Computed properties of Ag2CuSn (Pm)

The starting structure is that of Ag3Sn (Pmmn), with 1/3 of the Ag replaced by Cu in one ordered arrangement.

We optimised the atoms and lattice with plane-wave PBE in VASP, keeping the symmetry. For comparison we relaxed it with the machine-learned potential PET-MAD-S 1.6.

Computing times, on virtual CPUs of a shared server
Method | k-points | One run
PBE (VASP) | 5×7×3 | 3.7 min on 8 CPUs
MS2 (VASP) | 5×7×3 | 9.2 min on 16 CPUs
PET-MAD-S 1.6 | n/a | under 1 s on 1 CPU
One run is the wall time to compute the 16-atom cell from scratch, at fixed geometry with those k-points, plus any analysis of its bands, orbitals and charges, which differs between methods.

The density of states is a broadened average over interpolated bands, and can be 20% or more from the value at the Fermi level itself. The k-mesh alone can make changes of about 3% in the density of states, so its trend here is hardly resolved.

The crystal is monoclinic (Pm). Its primitive cell in extended XYZ format, in Å:
16
Lattice="0 -0.0296 5.9929 4.6818 0 0 0 10.2167 -0.0005" pbc="T T T"
Cu 0 1.651 2.968
Cu 0 4.172 1.535
Cu 2.341 0.843 1.628
Cu 2.341 0.887 4.382
Ag 2.341 3.331 5.987
Ag 0 4.173 4.424
Ag 2.341 8.704 5.989
Ag 0 6.736 2.98
Ag 0 9.477 1.537
Ag 2.341 5.815 1.506
Ag 0 9.511 4.467
Ag 2.341 5.92 4.513
Sn 0 1.683 0.051
Sn 2.341 3.239 2.932
Sn 0 6.776 0.035
Sn 2.341 8.579 3.005

Property | Method and value
Formation energy (eV/atom) | PBE gives 0.029, PET-MAD-S 1.6 gives 0.081
Volume per atom (Å³) | PBE gives 17.92, PET-MAD-S 1.6 gives 17.32
Bulk modulus (GPa) | PET-MAD-S 1.6 gives 88
Density of states within 0.4 eV of E_F (states/eV per atom) | PBE gives 0.26

It has no band gap in PBE.

At 0 K, PET-MAD-S 1.6 finds no imaginary vibration in a supercell of 64 atoms. In PBE it is unstable against its elements.